Relaxed structures: Cr3C2

In Cr3C2, one Cr atom in 18 (site 1 of 2) was replaced by V, Mn or W. All runs used one cell of 30 atoms, in which the atoms and the lattice relaxed.

V substituting for Cr (site 1 of 2) in Cr3C2 (Cmcm), 1 in 18, relaxed in r2SCAN:
{"group": "Amm2", "cell": {"a": 6.877, "b": 8.436, "c": 9.165}, "sites": [["C", "2a", 0, 0, 0.0784], ["C", "2b", 0.5, 0, 0.5888], ["C", "4c", 0.2419, 0, 0.3347], ["C", "4d", 0, 0.1675, 0.5775], ["C", "4e", 0.5, 0.1674, 0.0874], ["C", "8f", 0.2498, 0.1668, 0.8327], ["Cr", "2a", 0, 0, 0.4348], ["Cr", "4c", 0.1791, 0, 0.6914], ["Cr", "4c", 0.3216, 0, 0.9748], ["Cr", "4d", 0, 0.1655, 0.9322], ["Cr", "4e", 0.5, 0.1667, 0.7334], ["Cr", "8f", 0.1795, 0.167, 0.1897], ["Cr", "8f", 0.3195, 0.167, 0.4762], ["V", "2b", 0.5, 0, 0.2408]]}

V substituting for Cr (site 1 of 2) in Cr3C2 (Cmcm), 1 in 18, relaxed in PBEsol:
{"group": "Amm2", "cell": {"a": 6.867, "b": 8.369, "c": 9.105}, "sites": [["C", "2a", 0, 0, 0.0807], ["C", "2b", 0.5, 0, 0.5857], ["C", "4c", 0.2424, 0, 0.3344], ["C", "4d", 0, 0.1674, 0.5803], ["C", "4e", 0.5, 0.1676, 0.0849], ["C", "8f", 0.2499, 0.1668, 0.8328], ["Cr", "2a", 0, 0, 0.4347], ["Cr", "4c", 0.1796, 0, 0.691], ["Cr", "4c", 0.321, 0, 0.9752], ["Cr", "4d", 0, 0.1658, 0.9322], ["Cr", "4e", 0.5, 0.1664, 0.7335], ["Cr", "8f", 0.1799, 0.1671, 0.1896], ["Cr", "8f", 0.3191, 0.1667, 0.4764], ["V", "2b", 0.5, 0, 0.2405]]}

V substituting for Cr (site 1 of 2) in Cr3C2 (Cmcm), 1 in 18, relaxed in r2SCAN+rVV10:
{"group": "Amm2", "cell": {"a": 6.865, "b": 8.421, "c": 9.145}, "sites": [["C", "2a", 0, 0, 0.0787], ["C", "2b", 0.5, 0, 0.5886], ["C", "4c", 0.2419, 0, 0.3346], ["C", "4d", 0, 0.1676, 0.5776], ["C", "4e", 0.5, 0.1675, 0.0873], ["C", "8f", 0.2498, 0.1668, 0.8327], ["Cr", "2a", 0, 0, 0.4346], ["Cr", "4c", 0.1791, 0, 0.6911], ["Cr", "4c", 0.3216, 0, 0.975], ["Cr", "4d", 0, 0.1655, 0.9319], ["Cr", "4e", 0.5, 0.1666, 0.7338], ["Cr", "8f", 0.1796, 0.167, 0.1895], ["Cr", "8f", 0.3195, 0.167, 0.4764], ["V", "2b", 0.5, 0, 0.2411]]}

Mn substituting for Cr (site 1 of 2) in Cr3C2 (Cmcm), 1 in 18, relaxed in r2SCAN:
{"group": "Amm2", "cell": {"a": 6.833, "b": 8.416, "c": 9.169}, "sites": [["C", "2a", 0, 0, 0.0768], ["C", "2b", 0.5, 0, 0.5874], ["C", "4c", 0.2562, 0, 0.3332], ["C", "4d", 0, 0.1667, 0.5766], ["C", "4e", 0.5, 0.167, 0.0891], ["C", "8f", 0.2512, 0.1668, 0.8338], ["Cr", "2a", 0, 0, 0.431], ["Cr", "4c", 0.1783, 0, 0.6909], ["Cr", "4c", 0.3196, 0, 0.9776], ["Cr", "4d", 0, 0.1666, 0.932], ["Cr", "4e", 0.5, 0.1657, 0.7334], ["Cr", "8f", 0.1789, 0.1661, 0.1915], ["Cr", "8f", 0.3188, 0.1666, 0.4771], ["Mn", "2b", 0.5, 0, 0.2291]]}

Mn substituting for Cr (site 1 of 2) in Cr3C2 (Cmcm), 1 in 18, relaxed in PBEsol:
{"group": "Amm2", "cell": {"a": 6.821, "b": 8.354, "c": 9.11}, "sites": [["C", "2a", 0, 0, 0.0795], ["C", "2b", 0.5, 0, 0.5857], ["C", "4c", 0.2559, 0, 0.3331], ["C", "4d", 0, 0.1667, 0.5791], ["C", "4e", 0.5, 0.1669, 0.087], ["C", "8f", 0.2507, 0.1667, 0.8337], ["Cr", "2a", 0, 0, 0.4309], ["Cr", "4c", 0.1791, 0, 0.6905], ["Cr", "4c", 0.3195, 0, 0.9775], ["Cr", "4d", 0, 0.1666, 0.932], ["Cr", "4e", 0.5, 0.1659, 0.7341], ["Cr", "8f", 0.1797, 0.1661, 0.191], ["Cr", "8f", 0.319, 0.1668, 0.4772], ["Mn", "2b", 0.5, 0, 0.2296]]}

Mn substituting for Cr (site 1 of 2) in Cr3C2 (Cmcm), 1 in 18, relaxed in r2SCAN+rVV10:
{"group": "Amm2", "cell": {"a": 6.82, "b": 8.4, "c": 9.15}, "sites": [["C", "2a", 0, 0, 0.0769], ["C", "2b", 0.5, 0, 0.5874], ["C", "4c", 0.2562, 0, 0.3332], ["C", "4d", 0, 0.1667, 0.5768], ["C", "4e", 0.5, 0.167, 0.0891], ["C", "8f", 0.2511, 0.1667, 0.8338], ["Cr", "2a", 0, 0, 0.4307], ["Cr", "4c", 0.1784, 0, 0.6907], ["Cr", "4c", 0.3197, 0, 0.9777], ["Cr", "4d", 0, 0.1666, 0.9317], ["Cr", "4e", 0.5, 0.1657, 0.7338], ["Cr", "8f", 0.179, 0.1661, 0.1913], ["Cr", "8f", 0.3189, 0.1666, 0.4773], ["Mn", "2b", 0.5, 0, 0.2295]]}

W substituting for Cr (site 1 of 2) in Cr3C2 (Cmcm), 1 in 18, relaxed in r2SCAN:
{"group": "Amm2", "cell": {"a": 6.938, "b": 8.444, "c": 9.198}, "sites": [["C", "2a", 0, 0, 0.0759], ["C", "2b", 0.5, 0, 0.5886], ["C", "4c", 0.2347, 0, 0.3365], ["C", "4d", 0, 0.1671, 0.5784], ["C", "4e", 0.5, 0.1703, 0.0792], ["C", "8f", 0.2499, 0.1665, 0.8328], ["Cr", "2a", 0, 0, 0.4381], ["Cr", "4c", 0.1789, 0, 0.6925], ["Cr", "4c", 0.318, 0, 0.9751], ["Cr", "4d", 0, 0.1668, 0.9317], ["Cr", "4e", 0.5, 0.1675, 0.7322], ["Cr", "8f", 0.174, 0.1687, 0.1905], ["Cr", "8f", 0.3178, 0.1672, 0.4779], ["W", "2b", 0.5, 0, 0.2415]]}

W substituting for Cr (site 1 of 2) in Cr3C2 (Cmcm), 1 in 18, relaxed in PBEsol:
{"group": "Amm2", "cell": {"a": 6.933, "b": 8.375, "c": 9.137}, "sites": [["C", "2a", 0, 0, 0.0785], ["C", "2b", 0.5, 0, 0.5853], ["C", "4c", 0.2346, 0, 0.3362], ["C", "4d", 0, 0.167, 0.5813], ["C", "4e", 0.5, 0.1703, 0.077], ["C", "8f", 0.2501, 0.1666, 0.8329], ["Cr", "2a", 0, 0, 0.4382], ["Cr", "4c", 0.1791, 0, 0.6923], ["Cr", "4c", 0.3179, 0, 0.9753], ["Cr", "4d", 0, 0.167, 0.9317], ["Cr", "4e", 0.5, 0.1671, 0.7321], ["Cr", "8f", 0.1746, 0.1687, 0.1904], ["Cr", "8f", 0.3176, 0.1668, 0.4778], ["W", "2b", 0.5, 0, 0.2414]]}

W substituting for Cr (site 1 of 2) in Cr3C2 (Cmcm), 1 in 18, relaxed in r2SCAN+rVV10:
{"group": "Amm2", "cell": {"a": 6.925, "b": 8.428, "c": 9.179}, "sites": [["C", "2a", 0, 0, 0.0762], ["C", "2b", 0.5, 0, 0.5885], ["C", "4c", 0.2345, 0, 0.3364], ["C", "4d", 0, 0.1671, 0.5785], ["C", "4e", 0.5, 0.1703, 0.0791], ["C", "8f", 0.25, 0.1665, 0.8328], ["Cr", "2a", 0, 0, 0.4379], ["Cr", "4c", 0.1789, 0, 0.6923], ["Cr", "4c", 0.3181, 0, 0.9753], ["Cr", "4d", 0, 0.1667, 0.9314], ["Cr", "4e", 0.5, 0.1676, 0.7326], ["Cr", "8f", 0.1742, 0.1686, 0.1902], ["Cr", "8f", 0.3178, 0.1672, 0.478], ["W", "2b", 0.5, 0, 0.2419]]}
